Relaxed structures: Pt2Pd5

Films of Pt2Pd5 with (001) faces were cut to different thicknesses. Each has the bulk's composition, and bare surfaces. Indices refer to the conventional cell of the ordered crystal (C2/m). On the cubic axes of the simpler crystal in which Pd and Pt aren't told apart, (001) is of the type {210}. The in-plane lattice was held at the bulk's, and all atoms relaxed.

The (001) surface of Pt2Pd5 (C2/m), 6.1 Å film, relaxed in r2SCAN:
7
Lattice="3.9158 0 0 -1.9579 4.3765 0 0 0 18.1892" pbc="T T F"
Pd 0 1.8 6.601
Pd 1.958 0.046 7.316
Pt 1.958 2.667 8.207
Pd 0 0.865 9.095
Pt 0 3.439 9.983
Pd 1.958 1.684 10.873
Pd 1.958 4.307 11.588

The (001) surface of Pt2Pd5 (C2/m), 6.1 Å film, relaxed in PBEsol:
7
Lattice="3.888 0 0 -1.944 4.3428 0 0 0 18.1892" pbc="T T F"
Pd 0 1.77 6.616
Pd 1.944 0.034 7.34
Pt 1.944 2.641 8.206
Pd 0 0.858 9.095
Pt 0 3.419 9.983
Pd 1.944 1.683 10.849
Pd 1.944 4.289 11.573

The (001) surface of Pt2Pd5 (C2/m), 12.2 Å film, relaxed in r2SCAN:
14
Lattice="3.9158 0 0 -1.9579 4.3765 0 0 0 24.2661" pbc="T T F"
Pd 0 1.846 6.573
Pd 1.958 0.082 7.29
Pt 1.958 2.699 8.175
Pd 0 0.89 9.093
Pt 0 3.495 9.929
Pd 1.958 1.752 10.83
Pd 1.958 4.358 11.678
Pd 0 2.613 12.588
Pd 1.958 0.843 13.436
Pt 1.958 3.477 14.337
Pd 0 1.705 15.173
Pt 0 4.273 16.092
Pd 1.958 2.513 16.976
Pd 0 0.749 17.693

The (001) surface of Pt2Pd5 (C2/m), 12.2 Å film, relaxed in PBEsol:
14
Lattice="3.888 0 0 -1.944 4.3428 0 0 0 24.2661" pbc="T T F"
Pd 0 1.797 6.617
Pd 1.944 0.053 7.338
Pt 1.944 2.657 8.202
Pd 0 0.87 9.12
Pt 0 3.462 9.953
Pd 1.944 1.734 10.838
Pd 1.944 4.326 11.687
Pd 0 2.592 12.579
Pd 1.944 0.841 13.428
Pt 1.944 3.456 14.313
Pd 0 1.705 15.147
Pt 0 4.261 16.064
Pd 1.944 2.522 16.928
Pd 0 0.778 17.65

The (001) surface of Pt2Pd5 (C2/m), 18.2 Å film, relaxed in r2SCAN:
21
Lattice="3.9158 0 0 -1.9579 4.3765 0 0 0 30.3431" pbc="T T F"
Pd 0 1.834 6.557
Pd 1.958 0.072 7.278
Pt 1.958 2.689 8.159
Pd 0 0.882 9.072
Pt 0 3.485 9.907
Pd 1.958 1.738 10.815
Pd 1.958 4.352 11.656
Pd 0 2.621 12.559
Pd 1.958 0.856 13.416
Pt 1.958 3.485 14.308
Pd 0 1.73 15.172
Pt 0 4.352 16.035
Pd 1.958 2.604 16.927
Pd 0 0.839 17.784
Pd 0 3.485 18.687
Pd 1.958 1.723 19.528
Pt 1.958 4.352 20.436
Pd 0 2.578 21.271
Pt 1.958 0.771 22.185
Pd 1.958 3.389 23.065
Pd 0 1.626 23.786

The (001) surface of Pt2Pd5 (C2/m), 18.2 Å film, relaxed in PBEsol:
21
Lattice="3.888 0 0 -1.944 4.3428 0 0 0 30.3431" pbc="T T F"
Pd 0 1.774 6.618
Pd 1.944 0.031 7.344
Pt 1.944 2.636 8.204
Pd 0 0.85 9.119
Pt 0 3.439 9.951
Pd 1.944 1.71 10.843
Pd 1.944 4.308 11.688
Pd 0 2.587 12.576
Pd 1.944 0.843 13.43
Pt 1.944 3.454 14.31
Pd 0 1.717 15.172
Pt 0 4.323 16.033
Pd 1.944 2.591 16.913
Pd 0 0.847 17.767
Pd 0 3.469 18.655
Pd 1.944 1.724 19.5
Pt 1.944 4.337 20.392
Pd 0 2.584 21.224
Pt 1.944 0.798 22.139
Pd 1.944 3.403 23
Pd 0 1.66 23.725
